Relaxed structures: LaSnO

In LaSnO, every O atom was replaced by C or N. Each began in the structure of LaSnO, and the atoms and the lattice relaxed within its symmetry.

LaSnO (P4/nmm), relaxed in LDA (VASP):
{"group": "P4/nmm", "origin": 2, "cell": {"a": 4.004, "c": 8.273}, "sites": [["La", "2c", 0.25, 0.25, 0.8546], ["O", "2a", 0.25, 0.75, 0], ["Sn", "2c", 0.25, 0.25, 0.4258]]}

LaSnO (P4/nmm), relaxed in GAM (VASP):
{"group": "P4/nmm", "origin": 2, "cell": {"a": 4.139, "c": 8.513}, "sites": [["La", "2c", 0.25, 0.25, 0.8586], ["O", "2a", 0.25, 0.75, 0], ["Sn", "2c", 0.25, 0.25, 0.4164]]}

LaSnO (P4/nmm), relaxed in MS2 (VASP):
{"group": "P4/nmm", "origin": 2, "cell": {"a": 4.043, "c": 8.389}, "sites": [["La", "2c", 0.25, 0.25, 0.8555], ["O", "2a", 0.25, 0.75, 0], ["Sn", "2c", 0.25, 0.25, 0.4298]]}

LaSnO (P4/nmm), relaxed in HISS+SOC (our DFT code):
{"group": "P4/nmm", "origin": 2, "cell": {"a": 4.066, "c": 8.435}, "sites": [["La", "2c", 0.25, 0.25, 0.8572], ["O", "2a", 0.25, 0.75, 0], ["Sn", "2c", 0.25, 0.25, 0.4292]]}

LaSnC (P4/nmm), unstable to distortion according to a learned potential, relaxed in PBEsol (our DFT code):
{"group": "P4/nmm", "origin": 2, "cell": {"a": 3.885, "c": 9.154}, "sites": [["C", "2a", 0.25, 0.75, 0], ["La", "2c", 0.25, 0.25, 0.8386], ["Sn", "2c", 0.25, 0.25, 0.4252]]}

LaSnC (P4/nmm), unstable to distortion according to a learned potential, relaxed in LDA (VASP):
{"group": "P4/nmm", "origin": 2, "cell": {"a": 3.856, "c": 9.068}, "sites": [["C", "2a", 0.25, 0.75, 0], ["La", "2c", 0.25, 0.25, 0.8374], ["Sn", "2c", 0.25, 0.25, 0.4247]]}

LaSnC (P4/nmm), unstable to distortion according to a learned potential, relaxed in GAM (VASP):
{"group": "P4/nmm", "origin": 2, "cell": {"a": 3.992, "c": 9.401}, "sites": [["C", "2a", 0.25, 0.75, 0], ["La", "2c", 0.25, 0.25, 0.8426], ["Sn", "2c", 0.25, 0.25, 0.4155]]}

LaSnC (P4/nmm), unstable to distortion according to a learned potential, relaxed in MS2 (VASP):
{"group": "P4/nmm", "origin": 2, "cell": {"a": 3.889, "c": 9.26}, "sites": [["C", "2a", 0.25, 0.75, 0], ["La", "2c", 0.25, 0.25, 0.8362], ["Sn", "2c", 0.25, 0.25, 0.4278]]}

LaSnC (P4/nmm), unstable to distortion according to a learned potential, relaxed in HSE06 (our DFT code):
{"group": "P4/nmm", "origin": 2, "cell": {"a": 3.88, "c": 9.538}, "sites": [["C", "2a", 0.25, 0.75, 0], ["La", "2c", 0.25, 0.25, 0.8385], ["Sn", "2c", 0.25, 0.25, 0.4267]]}

LaSnC (P4/nmm), unstable to distortion according to a learned potential, relaxed in HISS+SOC (our DFT code):
{"group": "P4/nmm", "origin": 2, "cell": {"a": 3.87, "c": 9.533}, "sites": [["C", "2a", 0.25, 0.75, 0], ["La", "2c", 0.25, 0.25, 0.8361], ["Sn", "2c", 0.25, 0.25, 0.4287]]}

LaSnN (P4/nmm), relaxed in PBEsol (our DFT code):
{"group": "P4/nmm", "origin": 2, "cell": {"a": 4.127, "c": 8.591}, "sites": [["La", "2c", 0.25, 0.25, 0.8696], ["N", "2a", 0.25, 0.75, 0], ["Sn", "2c", 0.25, 0.25, 0.4368]]}

LaSnN (P4/nmm), relaxed in LDA (VASP):
{"group": "P4/nmm", "origin": 2, "cell": {"a": 4.086, "c": 8.468}, "sites": [["La", "2c", 0.25, 0.25, 0.8669], ["N", "2a", 0.25, 0.75, 0], ["Sn", "2c", 0.25, 0.25, 0.4331]]}

LaSnN (P4/nmm), relaxed in GAM (VASP):
{"group": "P4/nmm", "origin": 2, "cell": {"a": 4.241, "c": 8.728}, "sites": [["La", "2c", 0.25, 0.25, 0.8727], ["N", "2a", 0.25, 0.75, 0], ["Sn", "2c", 0.25, 0.25, 0.4121]]}

LaSnN (P4/nmm), relaxed in MS2 (VASP):
{"group": "P4/nmm", "origin": 2, "cell": {"a": 4.141, "c": 8.654}, "sites": [["La", "2c", 0.25, 0.25, 0.8706], ["N", "2a", 0.25, 0.75, 0], ["Sn", "2c", 0.25, 0.25, 0.4395]]}

LaSnN (P4/nmm), relaxed in HSE06 (our DFT code):
{"group": "P4/nmm", "origin": 2, "cell": {"a": 4.187, "c": 8.881}, "sites": [["La", "2c", 0.25, 0.25, 0.8773], ["N", "2a", 0.25, 0.75, 0], ["Sn", "2c", 0.25, 0.25, 0.4428]]}

LaSnN (P4/nmm), relaxed in HISS+SOC (our DFT code):
{"group": "P4/nmm", "origin": 2, "cell": {"a": 4.197, "c": 8.942}, "sites": [["La", "2c", 0.25, 0.25, 0.8803], ["N", "2a", 0.25, 0.75, 0], ["Sn", "2c", 0.25, 0.25, 0.4457]]}

LaSnN (P4/nmm), held on the lattice of LaSnO, relaxed in r2SCAN (our DFT code):
{"group": "P4/nmm", "origin": 2, "cell": {"a": 4.085, "c": 8.429}, "sites": [["La", "2c", 0.25, 0.25, 0.8634], ["N", "2a", 0.25, 0.75, 0], ["Sn", "2c", 0.25, 0.25, 0.4308]]}

LaSnN (P4/nmm), held on the lattice of LaSnO, relaxed in PBEsol (our DFT code):
{"group": "P4/nmm", "origin": 2, "cell": {"a": 4.038, "c": 8.333}, "sites": [["La", "2c", 0.25, 0.25, 0.861], ["N", "2a", 0.25, 0.75, 0], ["Sn", "2c", 0.25, 0.25, 0.4247]]}

LaSnN (P4/nmm), held on the lattice of LaSnO, relaxed in LDA (VASP):
{"group": "P4/nmm", "origin": 2, "cell": {"a": 4.004, "c": 8.272}, "sites": [["La", "2c", 0.25, 0.25, 0.8597], ["N", "2a", 0.25, 0.75, 0], ["Sn", "2c", 0.25, 0.25, 0.4236]]}

LaSnN (P4/nmm), held on the lattice of LaSnO, relaxed in GAM (VASP):
{"group": "P4/nmm", "origin": 2, "cell": {"a": 4.14, "c": 8.514}, "sites": [["La", "2c", 0.25, 0.25, 0.8651], ["N", "2a", 0.25, 0.75, 0], ["Sn", "2c", 0.25, 0.25, 0.4103]]}

LaSnN (P4/nmm), held on the lattice of LaSnO, relaxed in MS2 (VASP):
{"group": "P4/nmm", "origin": 2, "cell": {"a": 4.044, "c": 8.384}, "sites": [["La", "2c", 0.25, 0.25, 0.8616], ["N", "2a", 0.25, 0.75, 0], ["Sn", "2c", 0.25, 0.25, 0.4303]]}

LaSnN (P4/nmm), held on the lattice of LaSnO, relaxed in HSE06 (our DFT code):
{"group": "P4/nmm", "origin": 2, "cell": {"a": 4.067, "c": 8.446}, "sites": [["La", "2c", 0.25, 0.25, 0.8661], ["N", "2a", 0.25, 0.75, 0], ["Sn", "2c", 0.25, 0.25, 0.4315]]}

LaSnN (P4/nmm), held on the lattice of LaSnO, relaxed in HISS+SOC (our DFT code):
{"group": "P4/nmm", "origin": 2, "cell": {"a": 4.066, "c": 8.433}, "sites": [["La", "2c", 0.25, 0.25, 0.8671], ["N", "2a", 0.25, 0.75, 0], ["Sn", "2c", 0.25, 0.25, 0.4327]]}
